Relaxed structures: CdHgTe2

In CdHgTe2, every Cd atom was replaced by Mn, Zn or Pb. Each began in the structure of CdHgTe2, and the atoms and the lattice relaxed within its symmetry.

MnHgTe2 (P-4m2), spin-polarized, not the ground state, relaxed in PBEsol (Quantum ESPRESSO):
{"group": "P-4m2", "cell": {"a": 4.526, "c": 6.304}, "sites": [["Hg", "1a", 0, 0, 0], ["Mn", "1c", 0.5, 0.5, 0.5], ["Te", "2g", 0, 0.5, 0.2689]]}

ZnHgTe2 (P-4m2), held on the lattice of CdHgTe2, relaxed in PBEsol (Quantum ESPRESSO):
{"group": "P-4m2", "cell": {"a": 4.613, "c": 6.499}, "sites": [["Hg", "1a", 0, 0, 0], ["Te", "2g", 0, 0.5, 0.2704], ["Zn", "1c", 0.5, 0.5, 0.5]]}
